Relaxed structures: MnTiVSe4

In MnTiVSe4, one Ti atom in 4 was replaced by Zr, Sn or Hf. All runs used one cell of 28 atoms, in which the atoms and the lattice relaxed.

MnTiVSe4 (P1), spin-polarized, relaxed in HSE06:
28
Lattice="-2.905 3.6511 5.6779 6.8882 5.4719 0.1989 -3.9876 5.4742 -5.8745" pbc="T T T"
V -1.357 5.474 -4.166
V -1.358 9.124 -4.166
Se -3.733 5.475 -3.163
Se 3.157 7.298 -2.964
Se -0.392 3.647 -2.624
Se -0.393 7.296 -2.623
Se -0.395 10.945 -2.623
Ti -2.672 3.641 -1.787
Ti -2.673 7.289 -1.786
Se -4.934 7.303 -0.27
Mn -6.836 9.127 -0.207
Se 1.957 1.827 -0.073
Se 1.956 5.477 -0.073
Se 1.955 9.126 -0.072
Mn 0.055 3.651 -0.009
Se -2.041 5.48 0.04
Mn 0.054 7.301 -0.009
Se -2.043 9.129 0.04
Mn 0.053 10.95 -0.008
Se -2.043 12.778 0.041
Se 4.848 7.302 0.237
V 2.628 7.299 1.709
V 2.627 10.948 1.709
Se 0.254 3.65 2.713
Se 0.252 7.3 2.713
Se 3.592 9.12 3.252
Ti 1.314 5.465 4.089
Ti 1.312 9.113 4.089

MnTiVSe4 (P1), spin-polarized, relaxed in r2SCAN:
28
Lattice="-2.9193 3.6414 5.6533 6.849 5.4652 0.1556 -3.9216 5.457 -5.8035" pbc="T T T"
V -1.32 5.465 -4.112
V -1.318 9.088 -4.11
Se -3.689 5.462 -3.159
Se 3.158 7.286 -3.006
Se -0.334 7.272 -2.599
Se -0.337 10.913 -2.604
Ti -2.648 3.63 -1.75
Ti -2.646 7.272 -1.75
Se -4.915 7.282 -0.241
Mn -6.803 9.104 -0.154
Se 1.925 1.825 -0.095
Se 1.93 5.465 -0.088
Se 1.929 9.106 -0.093
Mn 0.04 3.648 -0.005
Mn 0.042 7.287 -0.001
Mn 0.044 10.93 -0.002
Se -2.005 5.466 0.086
Se -2.002 9.108 0.087
Se -2.001 12.748 0.088
Se 4.843 7.291 0.24
V 2.605 7.29 1.695
V 2.608 10.912 1.696
Se 0.235 3.646 2.645
Se 0.236 7.287 2.647
Se -3.261 7.273 3.046
Se 3.592 9.097 3.207
Ti 1.278 5.455 4.056
Ti 1.28 9.097 4.056

Zr substituting for Ti in MnTiVSe4 (P1), 1 in 4, spin-polarized, relaxed in HSE06:
28
Lattice="-2.9316 3.681 5.7059 6.9251 5.5169 0.1869 -3.9994 5.5211 -5.8926" pbc="T T T"
V -1.351 5.517 -4.184
V -1.349 9.225 -4.196
Se -3.775 5.421 -3.213
Se 3.205 7.335 -2.973
Se -0.328 7.367 -2.669
Se -0.403 3.669 -2.631
Se -0.413 11.047 -2.622
Ti -2.685 3.639 -1.784
Zr -2.731 7.353 -1.758
Se -5.037 7.358 -0.227
Se 1.967 1.844 -0.069
Se 1.969 5.528 -0.088
Se 1.976 9.202 -0.067
Mn 0.08 3.68 -0.029
Mn 0.089 7.364 -0.048
Mn 0.04 11.012 0.001
Se -2.064 12.893 0.033
Se -2.023 5.47 0.087
Se -2.032 9.262 0.085
Se 4.873 7.354 0.228
V 2.646 7.352 1.708
V 2.648 11.031 1.72
Se 0.227 3.779 2.674
Se 0.262 7.38 2.708
Se 3.592 9.186 3.265
Ti 1.299 5.55 4.098
Ti 1.314 9.177 4.115
Mn -2.888 3.712 5.689

Zr substituting for Ti in MnTiVSe4 (P1), 1 in 4, spin-polarized, relaxed in PBEsol (doubtful: it relaxed to a cell whose proportions differ from the given one's by over 8%):
28
Lattice="-2.8869 3.5222 5.5408 6.6829 5.292 0.1028 -3.7808 5.2783 -5.638" pbc="T T T"
Se 0.954 8.835 -5.388
V -1.295 5.116 -3.976
Se -3.659 5.198 -3.171
Se 3.075 7.056 -2.995
Se -0.214 7.045 -2.636
Se -0.174 10.543 -2.485
Ti -2.519 3.521 -1.694
Zr -2.592 7.022 -1.641
Se -4.967 7.055 -0.261
Se 1.805 5.295 -0.191
Mn -0.007 0.135 -0.06
Se 1.963 8.809 -0.055
Se 1.947 1.758 -0.049
Mn 0.042 3.428 0.019
Mn 0.061 7.149 -0.041
Mn 0.032 10.469 0.049
Se -1.89 5.244 0.208
Se -1.92 8.843 0.217
Se 4.718 7.034 0.255
V 2.487 3.683 1.644
V 2.502 10.719 1.642
V 2.491 6.896 1.668
Se 0.13 3.619 2.502
Se 0.165 7.054 2.507
Se -3.054 7.009 3.041
Se 3.512 8.804 3.027
Ti 1.255 5.324 3.951
Ti 1.242 8.783 3.952

Zr substituting for Ti in MnTiVSe4 (P1), 1 in 4, spin-polarized, relaxed in r2SCAN:
28
Lattice="-2.942 3.6716 5.6782 6.8864 5.5092 0.1494 -3.9405 5.5052 -5.8252" pbc="T T T"
V -1.324 5.493 -4.129
V -1.318 9.202 -4.142
Se -3.736 5.421 -3.205
Se 3.201 7.328 -3.013
Se -0.349 3.656 -2.616
Se -0.287 7.345 -2.642
Se -0.356 11.015 -2.605
Ti -2.659 3.632 -1.756
Zr -2.705 7.336 -1.716
Se -5.024 7.339 -0.207
Se 1.939 1.838 -0.084
Se 1.941 5.517 -0.105
Se 1.952 9.184 -0.084
Mn 0.072 3.67 -0.026
Mn 0.083 7.353 -0.027
Mn 0.03 10.994 0.007
Se -1.99 5.46 0.128
Se -1.995 9.235 0.129
Se -2.028 12.862 0.073
Se 4.87 7.345 0.232
V 2.622 7.335 1.694
V 2.627 11.004 1.706
Se 0.21 3.762 2.613
Se 0.246 7.364 2.646
Se 3.592 9.165 3.214
Ti 1.269 5.532 4.062
Ti 1.285 9.166 4.077
Mn -2.922 3.708 5.662

Sn substituting for Ti in MnTiVSe4 (P1), 1 in 4, spin-polarized, relaxed in HSE06:
28
Lattice="-2.9459 3.7163 5.7547 6.9012 5.5632 0.1616 -3.9651 5.5672 -5.9097" pbc="T T T"
V -1.287 9.379 -4.25
V -1.286 5.514 -4.226
Se -3.713 5.401 -3.238
Se 3.195 7.391 -3.002
Se -0.493 7.443 -2.688
Se -0.381 3.671 -2.629
Se -0.382 11.167 -2.618
Ti -2.65 3.636 -1.763
Sn -2.897 7.41 -1.711
Se -5.05 7.404 -0.16
Se 1.991 1.869 -0.057
Se 1.963 5.605 -0.121
Mn 0.068 7.43 -0.093
Se 1.975 9.265 -0.067
Mn 0.055 0.106 -0.021
Mn 0.115 3.708 -0.023
Mn 0.035 11.033 0.006
Se -2.013 13.025 0.041
Se -2.029 5.493 0.105
Se -2.022 9.35 0.106
Se 4.868 7.408 0.216
V 2.638 7.412 1.71
V 2.639 11.104 1.725
Se 0.258 3.874 2.675
Se 0.256 7.45 2.728
Se 3.564 9.265 3.277
Ti 1.299 5.65 4.131
Ti 1.288 9.254 4.138

Sn substituting for Ti in MnTiVSe4 (P1), 1 in 4, spin-polarized, relaxed in PBEsol (doubtful: it relaxed to a cell whose proportions differ from the given one's by over 8%):
28
Lattice="-2.9266 3.5931 5.6197 6.6227 5.3778 0.0385 -3.703 5.3775 -5.6464" pbc="T T T"
Se 1.055 9.02 -5.424
V -1.228 5.18 -4.045
Se -3.577 5.143 -3.173
Se 3.042 7.116 -3.039
Se -0.321 7.209 -2.669
Se -0.146 10.77 -2.484
Ti -2.481 3.467 -1.655
Sn -2.77 7.138 -1.678
Se 1.796 5.439 -0.231
Se -4.999 7.134 -0.119
Se 1.927 8.94 -0.072
Mn 0.05 0.156 -0.036
Se 1.943 1.82 -0.046
Mn 0.07 3.527 0.023
Mn 0.021 7.275 -0.047
Mn 0.002 10.584 0.081
Se -1.926 5.325 0.203
Se 4.719 7.141 0.239
Se -1.957 9.018 0.193
V 2.491 3.851 1.567
V 2.478 7.046 1.658
V 2.447 10.832 1.658
Se 0.159 3.833 2.496
Se 0.144 7.219 2.521
Se 3.474 8.955 3.046
Se -3.085 7.122 3.099
Ti 1.228 5.538 3.995
Ti 1.205 8.934 3.996

Sn substituting for Ti in MnTiVSe4 (P1), 1 in 4, spin-polarized, relaxed in r2SCAN:
28
Lattice="-2.9636 3.7084 5.7313 6.8602 5.5627 0.1114 -3.8947 5.5597 -5.8401" pbc="T T T"
V -1.257 5.49 -4.184
V -1.244 9.384 -4.21
Se -3.659 5.395 -3.224
Se 3.19 7.376 -3.043
Se -0.442 7.437 -2.679
Se -0.314 11.152 -2.602
Sn -2.872 7.399 -1.672
Ti 4.241 9.182 -1.62
Se 1.967 1.87 -0.076
Se 1.936 5.603 -0.147
Se -5.06 7.389 -0.124
Mn 0.058 7.432 -0.069
Se 1.951 9.254 -0.088
Mn 0.04 0.109 -0.014
Mn 0.103 3.699 -0.023
Mn 0.021 11.022 0.023
Se -2 5.489 0.143
Se -1.995 9.333 0.142
Se -1.972 13.012 0.085
Se 4.867 7.406 0.214
V 2.619 7.402 1.691
V 2.607 11.096 1.704
Se 0.256 3.875 2.611
Se 0.242 7.444 2.65
Se -3.285 7.37 3.114
Se 3.561 9.255 3.217
Ti 1.268 5.66 4.091
Ti 1.261 9.243 4.097

Hf substituting for Ti in MnTiVSe4 (P1), 1 in 4, spin-polarized, relaxed in HSE06:
28
Lattice="-2.9343 3.6808 5.7059 6.9256 5.5167 0.1839 -3.9969 5.5204 -5.8893" pbc="T T T"
V -1.349 5.506 -4.183
V -1.345 9.23 -4.196
Se -3.767 5.439 -3.201
Se 3.205 7.338 -2.979
Se -0.351 7.365 -2.662
Se -0.4 3.666 -2.629
Se -0.409 11.048 -2.622
Ti -2.684 3.639 -1.787
Hf -2.739 7.354 -1.725
Se -5.038 7.357 -0.232
Se 1.972 1.842 -0.071
Se 1.969 5.529 -0.092
Mn 0.096 7.365 -0.055
Se 1.978 9.202 -0.072
Mn 0.088 3.675 -0.026
Mn 0.038 11.009 -0.006
Se -2.06 12.891 0.03
Se -2.025 5.474 0.088
Se -2.032 9.253 0.087
Se 4.875 7.356 0.226
V 2.645 7.352 1.704
V 2.647 11.03 1.716
Se 0.231 3.759 2.681
Se 0.261 7.378 2.707
Se 3.589 9.187 3.262
Ti 1.298 5.546 4.092
Ti 1.313 9.181 4.113
Mn -2.891 3.721 5.692

Hf substituting for Ti in MnTiVSe4 (P1), 1 in 4, spin-polarized, relaxed in PBEsol (doubtful: it relaxed to a cell whose proportions differ from the given one's by over 8%):
28
Lattice="-2.8862 3.5208 5.5366 6.6804 5.2896 0.1023 -3.7794 5.2763 -5.6335" pbc="T T T"
Se 0.962 8.834 -5.382
V -1.293 5.103 -3.975
Se -3.652 5.21 -3.158
Se 3.065 7.052 -2.997
Se -0.234 7.04 -2.629
Se -0.17 10.542 -2.482
Ti -2.521 3.511 -1.696
Hf -2.592 7.019 -1.633
Se -4.952 7.051 -0.27
Se 1.803 5.294 -0.194
Mn 0.001 0.138 -0.061
Se 1.961 8.805 -0.056
Se 1.952 1.758 -0.047
Mn 0.045 3.425 0.019
Mn 0.063 7.143 -0.039
Mn 0.033 10.465 0.045
Se -1.903 5.251 0.201
Se -1.929 8.829 0.208
Se 4.717 7.032 0.255
V 2.489 3.692 1.638
V 2.495 10.716 1.644
V 2.489 6.892 1.666
Se 0.137 3.606 2.512
Se 0.162 7.05 2.506
Se -3.052 7.003 3.042
Se 3.51 8.802 3.021
Ti 1.258 5.329 3.949
Ti 1.242 8.782 3.947

Hf substituting for Ti in MnTiVSe4 (P1), 1 in 4, spin-polarized, relaxed in r2SCAN:
28
Lattice="-2.9425 3.6685 5.6753 6.8851 5.5057 0.1474 -3.937 5.5004 -5.8202" pbc="T T T"
V -1.321 5.478 -4.129
V -1.31 9.204 -4.143
Se -3.726 5.44 -3.19
Se 3.196 7.325 -3.015
Se -0.312 7.336 -2.632
Se -0.349 11.01 -2.604
Ti -2.658 3.629 -1.757
Hf -2.707 7.33 -1.69
Se -5.015 7.333 -0.217
Se 1.947 1.838 -0.084
Se 1.94 5.513 -0.11
Se 1.952 9.176 -0.087
Mn 0.024 0.046 -0.014
Mn 0.072 3.661 -0.022
Mn 0.089 7.347 -0.026
Mn 0.035 10.982 0.003
Se -1.996 5.465 0.124
Se -1.998 9.216 0.124
Se -2.017 12.852 0.076
Se 4.867 7.341 0.23
V 2.618 7.33 1.692
V 2.622 10.998 1.702
Se 0.22 3.736 2.625
Se 0.242 7.355 2.642
Se -3.289 7.317 3.064
Se 3.59 9.16 3.208
Ti 1.271 5.534 4.056
Ti 1.285 9.155 4.07
